Crystal record: VIr2Al8 (Immm)

The starting structure is a calculated one from the Alexandria database (agm005949311).

The geometry is from r2SCAN (our DFT code, 500 eV cutoff) under symmetry constraints. Single-point runs followed with the hybrid HSE06 (our DFT code) and the hybrid HISS+SOC (our DFT code). Values from PBEsol (our DFT code) follow a separate relaxation.

Computing times, on virtual CPUs of a shared AMD EPYC server
Method | k-points | One run
r2SCAN (our DFT code) | 8×8×8 | 82 s on 1 CPU
r2SCAN (VASP) | 8×8×8 | not given
PBEsol (our DFT code) | 8×8×8 | 41 s on 1 CPU
TM (VASP) | 8×8×8 | not given
r2SCAN+SOC (our DFT code) | 8×8×8 | 97 s on 2 CPUs
HSE06 (our DFT code) | 8×8×8 | 2.4 min on 8 CPUs
HISS+SOC (our DFT code) | 8×8×8 | 5.3 min on 16 CPUs
PBEsol+DMFT (w2dynamics) | 10×10×10 | not given
One run is the wall time to compute the 11-atom cell from scratch, at fixed geometry with those k-points, plus any analysis of its bands, orbitals and charges, which differs between methods. DMFT's k-points and times are for primitive cells, which can have fewer atoms, and one run covers its bands and all the iterations of its loop.

HSE06 tends to make a metal's bands too wide and its moments too large, so a GGA is often nearer to measurement. HISS+SOC tends to make a metal's bands too wide and its moments too large, so a GGA is often nearer to measurement. HISS is a doubly range-separated hybrid on PBE, with exact exchange only at middle range. The density of states is a broadened average over interpolated bands, and can be 20% or more from the value at the Fermi level itself.

Property | Method and value
Formation energy (eV/atom) | r2SCAN gives −0.633, PBEsol gives −0.554
Volume per atom (Å³) | r2SCAN gives 14.93, PBEsol gives 14.89
Bulk modulus (GPa) | PBEsol gives 148
Density of states within 0.4 eV of E_F (states/eV per atom) | r2SCAN gives 0.17, HSE06 gives 0.13, PBEsol gives 0.23, HISS+SOC gives 0.12
Shear modulus (GPa) | PBEsol gives 97
Debye temperature from elasticity (K) | PBEsol gives 513
Highest phonon at Γ (cm⁻¹) | PBEsol gives 394

It has no band gap in r2SCAN. It has none in HSE06 or HISS+SOC either. Dynamical mean-field theory (PBEsol+DMFT in w2dynamics; U = 4.9 eV and J = 0.64 eV on V d) describes the paramagnet at 600 K. Such results depend on U and J. The paramagnet is a Fermi liquid. It has a mass enhancement of 1.1 and no large unscreened d moment.

At 0 K, PBEsol finds no imaginary vibration at the zone centre, though the machine-learned potential MACE-MPA-0 finds it unstable, with imaginary vibration in a supercell of 22 atoms (down to 38i cm⁻¹).

data_VIr2Al8
_symmetry_space_group_name_H-M 'Immm'
_symmetry_Int_Tables_number 71
_cell_length_a 3.964
_cell_length_b 7.457
_cell_length_c 11.113
_cell_angle_alpha 90
_cell_angle_beta 90
_cell_angle_gamma 90
loop_
_atom_site_label
_atom_site_fract_x
_atom_site_fract_y
_atom_site_fract_z
Al1 0 0.1901 0.5
Al2 0.5 0 0.1522
Al3 0 0.2764 0.1585
V1 0 0 0
Ir1 0 0 0.3